Relaxed structures: In3P2As

One point defect at a time was put into In3P2As: In vacancy (next to 3 As and 1 P); In interstitial. The perfect cell has 24 atoms. Its lattice was held, and the atoms relaxed.

A neutral In vacancy (next to 3 As and 1 P) in In3P2As (P3m1), 24-atom cell, relaxed in PBE (VASP):
{"group": "P3m1", "cell": {"a": 8.533, "c": 10.461}, "sites": [["As", "1c", "2/3", "1/3", 0.5822], ["As", "3d", 0.1478, 0.2956, 0.5921], ["In", "1b", "1/3", "2/3", 0.002], ["In", "1c", "2/3", "1/3", 0.3226], ["In", "3d", 0.0081, 0.504, 0.6696], ["In", "3d", 0.1657, 0.3314, 0.3348], ["In", "3d", 0.3235, 0.1618, 0.994], ["P", "1a", 0, 0, 0.8998], ["P", "1b", "1/3", "2/3", 0.2529], ["P", "3d", 0.3302, 0.1651, 0.2458], ["P", "3d", 0.5003, 0.0005, 0.9193]]}

A neutral In interstitial in In3P2As (P3m1), 24-atom cell, relaxed in PBE (VASP) (doubtful: the result may have an error that comes from the set-up or the analysis):
{"group": "P3m1", "cell": {"a": 8.533, "c": 10.461}, "sites": [["As", "1b", "1/3", "2/3", 0.5846], ["As", "3d", 0.3533, 0.1766, 0.593], ["In", "1a", 0, 0, 0.5015], ["In", "1a", 0, 0, 0.9917], ["In", "1b", "1/3", "2/3", 0.3339], ["In", "1c", "2/3", "1/3", 0.7129], ["In", "3d", 0.0056, 0.5028, 0.0075], ["In", "3d", 0.1711, 0.3421, 0.6828], ["In", "3d", 0.3422, 0.1711, 0.3244], ["P", "1a", 0, 0, 0.2369], ["P", "1c", "2/3", "1/3", 0.952], ["P", "3d", 0.0054, 0.5027, 0.2532], ["P", "3d", 0.1681, 0.3362, 0.9258]]}
